Crystal record: RuFe3Zn4 (P4/mmm)

This crystal was derived from RuFe3Al4 (P4/mmm) by replacing Al by Zn.

We optimised the atoms and lattice with plane-wave PBEsol in our DFT code, keeping the symmetry. We then ran LDA (VASP) on the result. For comparison we relaxed it with the machine-learned potential PET-OMat-S and r2SCAN (VASP).

Computing times, on virtual CPUs of a shared AMD EPYC server
Method | k-points | One run
PBEsol (our DFT code) | 14×14×4 | 90 s on 1 CPU
LDA (VASP) | 14×14×4 | not given
r2SCAN (VASP) | 14×14×4 | not given
HSE06 (our DFT code) | 11×11×3 | 51 s on 12 CPUs
PET-OMat-S | n/a | under 1 s on 1 CPU
PBEsol+DMFT (w2dynamics) | 14×14×4 | not given
One run is the wall time to compute the 8-atom cell from scratch, at fixed geometry with those k-points, plus any analysis of its bands, orbitals and charges, which differs between methods. DMFT's k-points and times are for primitive cells, which can have fewer atoms, and one run covers its bands and all the iterations of its loop.

A machine-learned potential finds that this structure, once disturbed, distorts and gains at least 78 meV per atom. The density of states is a broadened average over interpolated bands, and can be 20% or more from the value at the Fermi level itself. Bulk RuFe3Zn4 was computed with parallel spins. At its relaxed geometry under PBEsol, the lower of two antiparallel starts ends within 15 meV per magnetic atom, so the true order is left open.

The crystal is tetragonal (P4/mmm). Its primitive cell in extended XYZ format, in Å:
8
Lattice="3.04 0 0 0 3.04 0 0 0 10.7223" pbc="T T T"
Zn 1.52 1.52 1.308
Zn 1.52 1.52 9.414
Zn 1.52 1.52 3.961
Zn 1.52 1.52 6.761
Fe 0 0 0
Fe 0 0 2.607
Fe 0 0 8.115
Ru 0 0 5.361

At 0 K, PBEsol finds it unstable against strain. In PBEsol it is unstable against its elements.

Property | PBEsol | PET-OMat-S | r2SCAN | LDA
Formation energy (eV/atom) | 0.103 | 0.096 | 0.084 | n/a
Spin moment per atom (μB) | 0.93 | n/a | 1.07 | 0.88
Volume per atom (Å³) | 12.39 | 13.11 | 12.94 | n/a
Density of states at E_F (states/eV per atom) | 0.72 | n/a | 0.52 | 0.82
Highest phonon at Γ (cm⁻¹) | 268 | 247 | n/a | n/a

It has no band gap in PBEsol, and the states at the Fermi level are mainly Fe d and Ru d. VdW-DF2 in the program VASP disagrees on the volume per atom, giving 14.19 Å³. Dynamical mean-field theory (PBEsol+DMFT in w2dynamics; U = 6.6 eV and J = 0.82 eV on Fe d; U = 4.7 eV and J = 0.62 eV on Ru d) describes the paramagnet at 600 K. Such results depend on U and J. The paramagnet is a bad metal, in which d electrons of Fe scatter too strongly to form quasiparticles, so it has no mass enhancement. It has unscreened d moments of up to 2.1 μB.